Relaxed structures: SrCaCl4

In SrCaCl4, every Cl atom was replaced by F, Br or I. Each began in the structure of SrCaCl4, and the atoms and the lattice relaxed within its symmetry.

SrCaCl4 (Cmmm), relaxed in LDA (VASP):
{"group": "Cmmm", "cell": {"a": 9.054, "b": 9.06, "c": 4.218}, "sites": [["Ca", "2c", 0, 0.5, 0.5], ["Cl", "4h", 0.2057, 0, 0.5], ["Cl", "4i", 0, 0.3122, 0], ["Sr", "2a", 0, 0, 0]]}

SrCaCl4 (Cmmm), relaxed in r2SCAN+SOC (our DFT code):
{"group": "Cmmm", "cell": {"a": 9.274, "b": 9.3, "c": 4.312}, "sites": [["Ca", "2c", 0, 0.5, 0.5], ["Cl", "4h", 0.2054, 0, 0.5], ["Cl", "4i", 0, 0.3119, 0], ["Sr", "2a", 0, 0, 0]]}

SrCaF4 (Cmmm), relaxed in r2SCAN (our DFT code):
{"group": "Cmmm", "cell": {"a": 7.522, "b": 7.582, "c": 3.704}, "sites": [["Ca", "2c", 0, 0.5, 0.5], ["F", "4h", 0.203, 0, 0.5], ["F", "4i", 0, 0.3186, 0], ["Sr", "2a", 0, 0, 0]]}

SrCaF4 (Cmmm), relaxed in PBEsol (our DFT code):
{"group": "Cmmm", "cell": {"a": 7.501, "b": 7.559, "c": 3.678}, "sites": [["Ca", "2c", 0, 0.5, 0.5], ["F", "4h", 0.2027, 0, 0.5], ["F", "4i", 0, 0.3182, 0], ["Sr", "2a", 0, 0, 0]]}

SrCaF4 (Cmmm), relaxed in LDA (VASP):
{"group": "Cmmm", "cell": {"a": 7.389, "b": 7.428, "c": 3.641}, "sites": [["Ca", "2c", 0, 0.5, 0.5], ["F", "4h", 0.203, 0, 0.5], ["F", "4i", 0, 0.319, 0], ["Sr", "2a", 0, 0, 0]]}

SrCaF4 (Cmmm), relaxed in r2SCAN+SOC (our DFT code):
{"group": "Cmmm", "cell": {"a": 7.521, "b": 7.582, "c": 3.704}, "sites": [["Ca", "2c", 0, 0.5, 0.5], ["F", "4h", 0.203, 0, 0.5], ["F", "4i", 0, 0.3186, 0], ["Sr", "2a", 0, 0, 0]]}

SrCaBr4 (Cmmm), relaxed in PBEsol (our DFT code):
{"group": "Cmmm", "cell": {"a": 9.739, "b": 9.748, "c": 4.465}, "sites": [["Br", "4h", 0.2054, 0, 0.5], ["Br", "4i", 0, 0.3107, 0], ["Ca", "2c", 0, 0.5, 0.5], ["Sr", "2a", 0, 0, 0]]}

SrCaBr4 (Cmmm), relaxed in LDA (VASP):
{"group": "Cmmm", "cell": {"a": 9.601, "b": 9.608, "c": 4.396}, "sites": [["Br", "4g", 0.1897, 0.5, 0], ["Br", "4j", 0, 0.2065, 0.5], ["Ca", "2c", 0, 0.5, 0.5], ["Sr", "2a", 0, 0, 0]]}

SrCaBr4 (Cmmm), relaxed in r2SCAN+SOC (our DFT code):
{"group": "Cmmm", "cell": {"a": 9.85, "b": 9.863, "c": 4.503}, "sites": [["Br", "4h", 0.206, 0, 0.5], ["Br", "4i", 0, 0.3101, 0], ["Ca", "2c", 0, 0.5, 0.5], ["Sr", "2a", 0, 0, 0]]}

SrCaI4 (Cmmm), relaxed in r2SCAN (our DFT code):
{"group": "Cmmm", "cell": {"a": 10.722, "b": 10.731, "c": 4.791}, "sites": [["Ca", "2c", 0, 0.5, 0.5], ["I", "4g", 0.192, 0.5, 0], ["I", "4j", 0, 0.2066, 0.5], ["Sr", "2a", 0, 0, 0]]}

SrCaI4 (Cmmm), relaxed in PBEsol (our DFT code):
{"group": "Cmmm", "cell": {"a": 10.562, "b": 10.578, "c": 4.732}, "sites": [["Ca", "2c", 0, 0.5, 0.5], ["I", "4g", 0.1916, 0.5, 0], ["I", "4j", 0, 0.2065, 0.5], ["Sr", "2a", 0, 0, 0]]}

SrCaI4 (Cmmm), relaxed in LDA (VASP):
{"group": "Cmmm", "cell": {"a": 10.416, "b": 10.446, "c": 4.651}, "sites": [["Ca", "2c", 0, 0.5, 0.5], ["I", "4g", 0.1924, 0.5, 0], ["I", "4j", 0, 0.2078, 0.5], ["Sr", "2a", 0, 0, 0]]}

SrCaI4 (Cmmm), relaxed in r2SCAN+SOC (our DFT code):
{"group": "Cmmm", "cell": {"a": 10.725, "b": 10.734, "c": 4.792}, "sites": [["Ca", "2c", 0, 0.5, 0.5], ["I", "4g", 0.192, 0.5, 0], ["I", "4j", 0, 0.2067, 0.5], ["Sr", "2a", 0, 0, 0]]}

SrCaBr4 (Cmmm), held on the lattice of SrCaCl4, relaxed in r2SCAN (our DFT code):
{"group": "Cmmm", "cell": {"a": 9.274, "b": 9.3, "c": 4.312}, "sites": [["Br", "4h", 0.2074, 0, 0.5], ["Br", "4i", 0, 0.3083, 0], ["Ca", "2c", 0, 0.5, 0.5], ["Sr", "2a", 0, 0, 0]]}

SrCaBr4 (Cmmm), held on the lattice of SrCaCl4, relaxed in PBEsol (our DFT code):
{"group": "Cmmm", "cell": {"a": 9.182, "b": 9.205, "c": 4.279}, "sites": [["Br", "4h", 0.2069, 0, 0.5], ["Br", "4i", 0, 0.3087, 0], ["Ca", "2c", 0, 0.5, 0.5], ["Sr", "2a", 0, 0, 0]]}

SrCaBr4 (Cmmm), held on the lattice of SrCaCl4, relaxed in LDA (VASP):
{"group": "Cmmm", "cell": {"a": 9.054, "b": 9.06, "c": 4.218}, "sites": [["Br", "4h", 0.2075, 0, 0.5], ["Br", "4i", 0, 0.3088, 0], ["Ca", "2c", 0, 0.5, 0.5], ["Sr", "2a", 0, 0, 0]]}

SrCaBr4 (Cmmm), held on the lattice of SrCaCl4, relaxed in r2SCAN+SOC (our DFT code):
{"group": "Cmmm", "cell": {"a": 9.274, "b": 9.3, "c": 4.312}, "sites": [["Br", "4h", 0.2074, 0, 0.5], ["Br", "4i", 0, 0.3083, 0], ["Ca", "2c", 0, 0.5, 0.5], ["Sr", "2a", 0, 0, 0]]}
